K2CdMnF6 (P4/mmm)

The starting structure is that of K2MgCuF6 (P4/mmm), with Cu replaced by Mn, and Mg replaced by Cd.

Method
VASP relaxed the atoms and the lattice in PBE+U, with PBE PAW potentials (F, K_sv, Mn_pv, Cd), a 520 eV cutoff, Gaussian smearing of 0.05 eV, U = 3.9 eV on Mn d and 4×4×3 k-points along the computed cell's own vectors. r2SCAN was run once at that geometry, with no U, from the same starting spins. The spins are collinear and spin–orbit coupling is left out, so no moment has an orbital part. An atom's moment is the part within a sphere round it, so the atoms' moments needn't add up to the cell's. In a test, such moments on V to Ni lay typically 0.2 to 0.4 μB from measured ordered moments. In a test, a search of spin orders like the one below ended with antiparallel spins for three in four known antiferromagnets, and with parallel ones for seven in eight ferromagnets.

Computing times, on virtual CPUs of a shared server
Method | k-points | Work | Runs | Total CPU time
PBE+U (VASP) | 4×4×3 | 1 cell of 20 atoms, relaxed | 8 | 2 h
r2SCAN (VASP) | 4×4×3 | 1 cell of 20 atoms, fixed geometry | 1 | 73 min
A total includes any relaxation, mostly from another method's geometry, and further runs for band edges, spin states, other properties or references, whose cells and meshes can differ.

A machine-learned potential finds that the relaxed structure, once disturbed, distorts and gains about 17 meV per atom or more. The PBE+U formation energy is against the pure elements, each relaxed by the same method but with no U on Mn. It includes the fitted corrections of Wang et al. (2021) that the Materials Project uses: −0.462 eV for each F and −1.668 eV for each Mn. In a test on known compounds, such values lay typically 0.05 eV per atom from measured enthalpies, and over 0.18 in one case of ten. It doesn't show whether the crystal is stable against other compounds.

Structure
The crystal is tetragonal (P4/mmm). Its 20-atom cell in fractional coordinates:
a, b, c = 6.191, 6.191, 8.719 Å; α, β, γ = 90°, 90°, 90°
F 0 0 0.7607
F 0 0 0.2393
F 0.75 0.25 0
F 0.75 0.25 0.5
F 0.75 0.75 0
F 0.75 0.75 0.5
F 0.5 0.5 0.7607
F 0.5 0.5 0.2393
F 0.25 0.75 0
F 0.25 0.75 0.5
F 0.25 0.25 0
F 0.25 0.25 0.5
K 0.5 0 0.7598
K 0.5 0 0.2402
K 0 0.5 0.7598
K 0 0.5 0.2402
Mn 0 0 0
Mn 0.5 0.5 0
Cd 0 0 0.5
Cd 0.5 0.5 0.5

Spin moments in μB, in the same order of atoms:
PBE+U: 0.02 0.02 0.00 0.00 0.00 0.00 −0.02 −0.02 0.00 0.00 0.00 0.00 0.00 0.00 0.00 0.00 4.66 −4.66 0.00 0.00
r2SCAN: 0.03 0.03 0.00 0.00 0.00 0.00 −0.03 −0.03 0.00 0.00 0.00 0.00 0.00 0.00 0.00 0.00 4.60 −4.60 0.01 −0.01

Results
Net spin moment of the 20-atom cell: PBE+U gives 0.00 μB, r2SCAN gives 0.00 μB
Formation energy: PBE+U gives −2.861 eV/atom
Volume: PBE+U gives 16.71 Å³ per atom

In PBE+U the state given has antiparallel spins that cancel, and a gap at the computed k-points. Its spins started with sizes of 5 μB on Mn. The cell was doubled to hold this order. The crystal was first relaxed from a start with parallel spins, and two other patterns of signs were then tried at that geometry. The lower lay 13 meV per atom of Mn below the first state, so it was relaxed in its turn and is the one given. The first had parallel spins, with a net moment of 10.00 μB for this cell. An order that wasn't tried may lie lower. The relaxation kept the symmetry of the atoms and their starting spins. Any distortions of under 0.02 Å were then averaged out.